Nb2VMn3Al6 (Imm2)

Nb2VMn3Al6 was modelled from VMnAl2 (F-43m) by replacing 66.7% of the V by Nb in an ordered pattern.

How was it computed?
Our DFT code relaxed the cell in HSE06, with our DFT code's soft PAW datasets, plane waves to 420 eV, Gaussian smearing of 0.02 eV. That geometry also served for LAK (VASP). A copy was also relaxed with r2SCAN (our DFT code) and the machine-learned potential MACE-MPA-0.

Computing times, on virtual CPUs of a shared AMD EPYC server
Method | k-points | One run
HSE06 (our DFT code) | 6×6×6 | 80 s on 6 CPUs
r2SCAN (our DFT code) | 6×6×6 | 95 s on 1 CPU
LAK (VASP) | 6×6×6 | not given
HISS (our DFT code) | 4×4×4 | 84 s on 2 CPUs
MACE-MPA-0 | n/a | under 1 s on 1 CPU
One run is the wall time to compute the 12-atom cell from scratch, at fixed geometry with those k-points, plus any analysis of its bands, orbitals and charges, which differs between methods. Semilocal runs correct the energies, forces and stresses of HISS (our DFT code) for a coarse k-mesh, and a single run's time leaves them out.

The properties listed below are for a state with no moment on Mn. The formation energy's elemental references include antiferromagnetic fcc Mn.

Where are the atoms?
Orthorhombic, Imm2 (No. 44), with a = 4.231 Å, b = 12.677 Å, c = 6.008 Å
Al 4d (0, 0.3292, 0.501), 2a (0, 0, 0.495), 4d (0, 0.1591, 0.761), 2b (1/2, 0, 0.230)
Nb 4d (0, 0.3350, 0.999)
V 2a (0, 0, 0.006)
Mn 4d (0, 0.1621, 0.242), 2b (0, 1/2, 0.262)

What does the calculation predict?
Property | Method and value
Band gap (eV) | HSE06 gives 0.50, r2SCAN gives 0.44, LAK gives 0.46
Formation energy (eV/atom) | HSE06 gives 0.152, r2SCAN gives −0.193, MACE-MPA-0 gives −0.207
Volume per atom (Å³) | HSE06 gives 13.43, r2SCAN gives 13.61, MACE-MPA-0 gives 13.76
Bulk modulus (GPa) | MACE-MPA-0 gives 145
Harmonic-mean electron mass (m_e) | LAK gives 0.581
Shear modulus (GPa) | MACE-MPA-0 gives 43

In HSE06 the gap is indirect. PBEsol in our DFT code disagrees on the shear modulus, giving 61 GPa.

What is known of its stability?
At 0 K, HSE06 finds no imaginary vibration at the zone centre. In HSE06 it is unstable against its elements.